Monoclinic ScFeMo4 from first principles

This crystal was built from ScWMo4 (C2/m) by replacing W by Fe.

We optimised the atoms and lattice with plane-wave r2SCAN in VASP, keeping the symmetry. For comparison we relaxed it with PBEsol (VASP) and the machine-learned potential PET-OMat-S.

Computing times, on virtual CPUs of a shared Intel Xeon server
Method | k-points | One run
r2SCAN (VASP) | 12×12×6 | not given
r2SCAN (GPAW) | 12×12×6 | 18 min on 8 CPUs
PBEsol (VASP) | 12×12×6 | not given
PET-OMat-S | n/a | under 1 s on 1 CPU
One run is the wall time to compute the 6-atom cell from scratch, at fixed geometry with those k-points, plus any analysis of its bands, orbitals and charges, which differs between methods.

r2SCAN tends to overstate a metal's moments. The density of states is a broadened average over interpolated bands, and can be 20% or more from the value at the Fermi level itself. The spins were started parallel, and another order may lie lower.

The crystal is monoclinic (C2/m). Its primitive cell in POSCAR format:
ScFeMo4
1.0
-1.5091 -1.5973 -4.6809
-1.5091 1.5973 -4.6809
6.3464 0 -0.1165
Sc Mo Fe
1 4 1
Direct
0 0 0
0.3274 0.3274 0.1791
0.6726 0.6726 0.8209
0.3241 0.3241 0.6573
0.6759 0.6759 0.3427
0 0 0.5

Property | r2SCAN | PBEsol | PET-OMat-S
Formation energy (eV/atom) | 0.196 | 0.164 | 0.157
Spin moment per atom (μB) | 0.33 | 0.26 | n/a
Volume per atom (Å³) | 15.91 | 15.23 | 15.84
Bulk modulus (GPa) | n/a | n/a | 177
Density of states at E_F (states/eV per atom) | 0.87 | 0.98 | n/a

It has no band gap in r2SCAN, and the states at the Fermi level are mainly Mo d.

At 0 K, PET-OMat-S finds no imaginary vibration in a supercell of 48 atoms. In r2SCAN it is unstable against its elements.